BaAl2TiO6 (R32)

BaAl2TiO6 was derived from BaAl2ZrO6 (R32; itself made from LaAlO3 by substitution) by replacing Zr by Ti.

How was it computed?
The geometry is from PBE (GPAW, 800 eV cutoff) under symmetry constraints. Values from the machine-learned potential MACE-MPA-0 follow a separate relaxation.

Computing times, on virtual CPUs of a shared server
Method | k-points | One run
PBE (GPAW) | 6×6×6 | 2.8 min on 2 CPUs
MACE-MPA-0 | n/a | under 1 s on 1 CPU
One run is the wall time to compute the 10-atom cell from scratch, at fixed geometry with those k-points, plus any analysis of its bands, orbitals and charges, which differs between methods.

A machine-learned potential finds that this structure, once disturbed, distorts and gains at least 225 meV per atom.

Where are the atoms?
data_BaAl2TiO6
_symmetry_space_group_name_H-M 'R32'
_symmetry_Int_Tables_number 155
_cell_length_a 5.348
_cell_length_b 5.348
_cell_length_c 13.545
_cell_angle_alpha 90
_cell_angle_beta 90
_cell_angle_gamma 120
loop_
_atom_site_label
_atom_site_fract_x
_atom_site_fract_y
_atom_site_fract_z
O1 0 0.4649 0
O2 0 0.6435 0.5
Al1 0 0 0.2593
Ti1 0 0 0.5
Ba1 0 0 0

Ba has 3 O at 2.49 Å; Ti has 3 O at 1.91 Å; Al has 6 O at 1.85 to 2.13 Å.

What does the calculation predict?
Method | Band gap (eV) | Formation energy (eV/atom) | Volume per atom (Å³)
PBE | 1.59 | −2.620 | 11.19
MACE-MPA-0 | n/a | −2.784 | 11.25

In PBE the gap is indirect; the valence edge is mainly O p; the conduction edge is mainly Ti d.

What is known of its stability?
At 0 K, MACE-MPA-0 finds it unstable, with imaginary vibration at the zone centre (down to 341i cm⁻¹).